Relaxed structures: Y3TlC

One point defect at a time was put into Y3TlC: C vacancy; Y-on-Tl antisite. The perfect cell has 40 atoms. Its lattice was held, and the atoms relaxed.

A neutral C vacancy in Y3TlC (Pm-3m), 40-atom cell, relaxed in PBEsol (VASP):
{"group": "Pm-3m", "cell": {"a": 9.722}, "sites": [["C", "1b", 0.5, 0.5, 0.5], ["C", "3c", 0, 0.5, 0.5], ["C", "3d", 0, 0, 0.5], ["Tl", "8g", 0.249, 0.249, 0.249], ["Y", "6e", 0, 0, 0.2571], ["Y", "6f", 0.2501, 0.5, 0.5], ["Y", "12h", 0, 0.2512, 0.5]]}

A neutral Y-on-Tl antisite in Y3TlC (Pm-3m), 40-atom cell, spin-polarized, relaxed in PBEsol (VASP):
{"group": "Pm-3m", "cell": {"a": 9.722}, "sites": [["C", "8g", 0.2515, 0.2515, 0.2515], ["Tl", "1b", 0.5, 0.5, 0.5], ["Tl", "3c", 0, 0.5, 0.5], ["Tl", "3d", 0, 0, 0.5], ["Y", "1a", 0, 0, 0], ["Y", "12i", 0, 0.2541, 0.2541], ["Y", "12j", 0.2515, 0.2515, 0.5]]}
